Relaxed structures: Ni3Sn

In Ni3Sn, every Ni atom was replaced by Si, Cu or Rh. Each began in the structure of Ni3Sn, and the atoms and the lattice relaxed within its symmetry.

Ni3Sn (Pm-3m), relaxed in rev-vdW-DF2 (VASP):
{"group": "Pm-3m", "cell": {"a": 3.709}, "sites": [["Ni", "3c", 0, 0.5, 0.5], ["Sn", "1a", 0, 0, 0]]}

Ni3Sn (Pm-3m), relaxed in vdW-DF3-opt1 (Quantum ESPRESSO):
{"group": "Pm-3m", "cell": {"a": 3.686}, "sites": [["Ni", "3c", 0, 0.5, 0.5], ["Sn", "1a", 0, 0, 0]]}

Ni3Sn (Pm-3m), relaxed in TPSS (VASP):
{"group": "Pm-3m", "cell": {"a": 3.689}, "sites": [["Ni", "3c", 0, 0.5, 0.5], ["Sn", "1a", 0, 0, 0]]}

Ni3Sn (Pm-3m), relaxed in LDA (SIESTA):
{"group": "Pm-3m", "cell": {"a": 3.654}, "sites": [["Ni", "3c", 0, 0.5, 0.5], ["Sn", "1a", 0, 0, 0]]}

Si3Sn (Pm-3m), unstable to distortion according to a learned potential, relaxed in r2SCAN (our DFT code):
{"group": "Pm-3m", "cell": {"a": 4.169}, "sites": [["Si", "3c", 0, 0.5, 0.5], ["Sn", "1a", 0, 0, 0]]}

Si3Sn (Pm-3m), unstable to distortion according to a learned potential, relaxed in PBEsol (our DFT code):
{"group": "Pm-3m", "cell": {"a": 4.142}, "sites": [["Si", "3c", 0, 0.5, 0.5], ["Sn", "1a", 0, 0, 0]]}

Si3Sn (Pm-3m), unstable to distortion according to a learned potential, relaxed in rev-vdW-DF2 (VASP):
{"group": "Pm-3m", "cell": {"a": 4.209}, "sites": [["Si", "3c", 0, 0.5, 0.5], ["Sn", "1a", 0, 0, 0]]}

Si3Sn (Pm-3m), unstable to distortion according to a learned potential, relaxed in vdW-DF3-opt1 (Quantum ESPRESSO):
{"group": "Pm-3m", "cell": {"a": 4.196}, "sites": [["Si", "3c", 0, 0.5, 0.5], ["Sn", "1a", 0, 0, 0]]}

Si3Sn (Pm-3m), unstable to distortion according to a learned potential, relaxed in TPSS (VASP):
{"group": "Pm-3m", "cell": {"a": 4.156}, "sites": [["Si", "3c", 0, 0.5, 0.5], ["Sn", "1a", 0, 0, 0]]}

Si3Sn (Pm-3m), unstable to distortion according to a learned potential, relaxed in HSE06 (our DFT code):
{"group": "Pm-3m", "cell": {"a": 4.178}, "sites": [["Si", "3c", 0, 0.5, 0.5], ["Sn", "1a", 0, 0, 0]]}

Si3Sn (Pm-3m), unstable to distortion according to a learned potential, relaxed in LDA (SIESTA):
{"group": "Pm-3m", "cell": {"a": 4.139}, "sites": [["Si", "3c", 0, 0.5, 0.5], ["Sn", "1a", 0, 0, 0]]}

Cu3Sn (Pm-3m), relaxed in rev-vdW-DF2 (VASP):
{"group": "Pm-3m", "cell": {"a": 3.858}, "sites": [["Cu", "3c", 0, 0.5, 0.5], ["Sn", "1a", 0, 0, 0]]}

Cu3Sn (Pm-3m), relaxed in vdW-DF3-opt1 (Quantum ESPRESSO):
{"group": "Pm-3m", "cell": {"a": 3.824}, "sites": [["Cu", "3c", 0, 0.5, 0.5], ["Sn", "1a", 0, 0, 0]]}

Cu3Sn (Pm-3m), relaxed in TPSS (VASP):
{"group": "Pm-3m", "cell": {"a": 3.823}, "sites": [["Cu", "3c", 0, 0.5, 0.5], ["Sn", "1a", 0, 0, 0]]}

Cu3Sn (Pm-3m), relaxed in HSE06 (our DFT code):
{"group": "Pm-3m", "cell": {"a": 3.868}, "sites": [["Cu", "3c", 0, 0.5, 0.5], ["Sn", "1a", 0, 0, 0]]}

Cu3Sn (Pm-3m), relaxed in LDA (SIESTA):
{"group": "Pm-3m", "cell": {"a": 3.779}, "sites": [["Cu", "3c", 0, 0.5, 0.5], ["Sn", "1a", 0, 0, 0]]}

Rh3Sn (Pm-3m), relaxed in rev-vdW-DF2 (VASP):
{"group": "Pm-3m", "cell": {"a": 3.933}, "sites": [["Rh", "3c", 0, 0.5, 0.5], ["Sn", "1a", 0, 0, 0]]}

Rh3Sn (Pm-3m), relaxed in vdW-DF3-opt1 (Quantum ESPRESSO):
{"group": "Pm-3m", "cell": {"a": 3.922}, "sites": [["Rh", "3c", 0, 0.5, 0.5], ["Sn", "1a", 0, 0, 0]]}

Rh3Sn (Pm-3m), relaxed in TPSS (VASP):
{"group": "Pm-3m", "cell": {"a": 3.924}, "sites": [["Rh", "3c", 0, 0.5, 0.5], ["Sn", "1a", 0, 0, 0]]}

Rh3Sn (Pm-3m), relaxed in LDA (SIESTA):
{"group": "Pm-3m", "cell": {"a": 3.888}, "sites": [["Rh", "3c", 0, 0.5, 0.5], ["Sn", "1a", 0, 0, 0]]}

Rh3Sn (Pm-3m), held on the lattice of Ni3Sn, relaxed in r2SCAN (our DFT code):
{"group": "Pm-3m", "cell": {"a": 3.688}, "sites": [["Rh", "3c", 0, 0.5, 0.5], ["Sn", "1a", 0, 0, 0]]}

Rh3Sn (Pm-3m), held on the lattice of Ni3Sn, relaxed in PBEsol (our DFT code):
{"group": "Pm-3m", "cell": {"a": 3.677}, "sites": [["Rh", "3c", 0, 0.5, 0.5], ["Sn", "1a", 0, 0, 0]]}

Rh3Sn (Pm-3m), held on the lattice of Ni3Sn, relaxed in rev-vdW-DF2 (VASP):
{"group": "Pm-3m", "cell": {"a": 3.709}, "sites": [["Rh", "3c", 0, 0.5, 0.5], ["Sn", "1a", 0, 0, 0]]}

Rh3Sn (Pm-3m), held on the lattice of Ni3Sn, relaxed in vdW-DF3-opt1 (Quantum ESPRESSO):
{"group": "Pm-3m", "cell": {"a": 3.686}, "sites": [["Rh", "3c", 0, 0.5, 0.5], ["Sn", "1a", 0, 0, 0]]}

Rh3Sn (Pm-3m), held on the lattice of Ni3Sn, relaxed in TPSS (VASP):
{"group": "Pm-3m", "cell": {"a": 3.689}, "sites": [["Rh", "3c", 0, 0.5, 0.5], ["Sn", "1a", 0, 0, 0]]}

Rh3Sn (Pm-3m), held on the lattice of Ni3Sn, relaxed in HSE06 (our DFT code):
{"group": "Pm-3m", "cell": {"a": 3.684}, "sites": [["Rh", "3c", 0, 0.5, 0.5], ["Sn", "1a", 0, 0, 0]]}

Rh3Sn (Pm-3m), held on the lattice of Ni3Sn, relaxed in LDA (SIESTA):
{"group": "Pm-3m", "cell": {"a": 3.654}, "sites": [["Rh", "3c", 0, 0.5, 0.5], ["Sn", "1a", 0, 0, 0]]}
